HfPd2Cu (Pmmn)

This crystal was built from HfPd2Cu (I4/mmm) by relaxing it anew from a structure of space group Pmmn.

We optimised the atoms and lattice with plane-wave r2SCAN in VASP, keeping the symmetry. For comparison we relaxed it with the machine-learned potential PET-MAD-S 1.6 and BEEF-vdW (VASP).

Computing times, on virtual CPUs of a shared Intel Xeon server
Method | k-points | One run
r2SCAN (VASP) | 8×7×8 | not given
r2SCAN (GPAW) | 8×7×8 | 7.2 min on 8 CPUs
BEEF-vdW (VASP) | 8×7×8 | not given
PET-MAD-S 1.6 | n/a | under 1 s on 1 CPU
One run is the wall time to compute the 8-atom cell from scratch, at fixed geometry with those k-points, plus any analysis of its bands, orbitals and charges, which differs between methods.

BEEF-vdW is a GGA with nonlocal correlation for dispersion forces, fitted with surface chemistry in mind. The density of states is a broadened average over interpolated bands, and can be 20% or more from the value at the Fermi level itself.

The crystal is orthorhombic (Pmmn). Its primitive cell in extended XYZ format, in Å:
8
Lattice="4.5633 0 0 0 5.5558 0 0 0 4.8163" pbc="T T T"
Cu 2.282 0 0.9
Cu 0 2.778 3.916
Pd 2.282 4.168 3.255
Pd 0 4.166 1.561
Pd 2.282 1.388 3.255
Pd 0 1.39 1.561
Hf 2.282 2.778 0.765
Hf 0 0 4.052

At 0 K, PET-MAD-S 1.6 finds no imaginary vibration in a supercell of 64 atoms. In r2SCAN another structure, of space group I4/mmm, lies 13 meV/atom lower.

Formation energy (eV/atom): r2SCAN gives −0.650, PET-MAD-S 1.6 gives −0.640, BEEF-vdW gives −0.596
Volume per atom (Å³): r2SCAN gives 15.26, PET-MAD-S 1.6 gives 15.20, BEEF-vdW gives 15.93
Bulk modulus (GPa): PET-MAD-S 1.6 gives 152
Density of states at E_F (states/eV per atom): r2SCAN gives 0.38, BEEF-vdW gives 0.43

It has no band gap in r2SCAN.